Crystal record: ScIrPdIn (I-4m2)

ScIrPdIn was modelled from ScRhPdIn (I-4m2) by replacing Rh by Ir.

Method
The geometry is from r2SCAN (our DFT code, 500 eV cutoff) under symmetry constraints. Single-point runs followed with RPA@r2SCAN (VASP). Values from the hybrid HSE06 (our DFT code) and PBEsol (our DFT code) follow a separate relaxation.

Computing times, on virtual CPUs of a shared AMD EPYC server
Method | k-points | One run
r2SCAN (our DFT code) | 12×12×12 | 75 s on 1 CPU
r2SCAN (VASP) | 12×12×12 | not given
PBEsol (our DFT code) | 12×12×12 | 52 s on 1 CPU
r2SCAN+D3(BJ)-ATM (our DFT code) | 12×12×12 | 2.7 min on 1 CPU
MS0 (VASP) | 12×12×12 | not given
HSE06 (our DFT code) | 10×10×10 | 48 s on 8 CPUs
RPA@r2SCAN (VASP) | n/a | not given
PBEsol+DMFT (w2dynamics) | 14×14×14 | not given
One run is the wall time to compute the 4-atom cell from scratch, at fixed geometry with those k-points, plus any analysis of its bands, orbitals and charges, which differs between methods. The RPA's time for a cell covers about twenty starts of its program, on the primitive cell and several k-meshes, which count as one run. DMFT's k-points and times are for primitive cells, which can have fewer atoms, and one run covers its bands and all the iterations of its loop.

The RPA's numerical error is about 5 meV per atom in a crystal with a clear gap and 15 in one without, or at times three times that, so it doesn't resolve smaller differences. HSE06 tends to make a metal's bands too wide and its moments too large, so a GGA is often nearer to measurement. The density of states is a broadened average over interpolated bands, and can be 20% or more from the value at the Fermi level itself.

Structure
data_ScIrPdIn
_symmetry_space_group_name_H-M 'I-4m2'
_symmetry_Int_Tables_number 119
_cell_length_a 4.386
_cell_length_b 4.386
_cell_length_c 7.041
_cell_angle_alpha 90
_cell_angle_beta 90
_cell_angle_gamma 90
loop_
_atom_site_label
_atom_site_fract_x
_atom_site_fract_y
_atom_site_fract_z
Sc1 0 0 0
Ir1 0.5 0 0.25
Pd1 0 0.5 0.25
In1 0 0 0.5

Properties
Property | r2SCAN | HSE06 | PBEsol | RPA@r2SCAN
Formation energy (eV/atom) | −0.809 | −0.906 | −0.733 | −0.801
Volume per atom (Å³) | 16.94 | 16.87 | 16.57 | n/a
Bulk modulus (GPa) | n/a | 159 | 164 | n/a
Density of states at E_F (states/eV per atom) | 0.41 | 0.28 | 0.36 | n/a
Shear modulus (GPa) | n/a | 63 | 57 | n/a
Debye temperature from elasticity (K) | n/a | 308 | 293 | n/a

It has no band gap in r2SCAN. It has none in HSE06 either. The machine-learned potential MACE-MPA-0 disagrees on the shear modulus, giving 40 GPa. Dynamical mean-field theory (PBEsol+DMFT in w2dynamics; U = 5.1 eV and J = 0.7 eV on Pd d) describes the paramagnet at 600 K. Such results depend on U and J. The paramagnet is a Fermi liquid. It has a mass enhancement of 1.0 and no large unscreened d moment.

Stability
At 0 K, r2SCAN finds no imaginary vibration at the zone centre.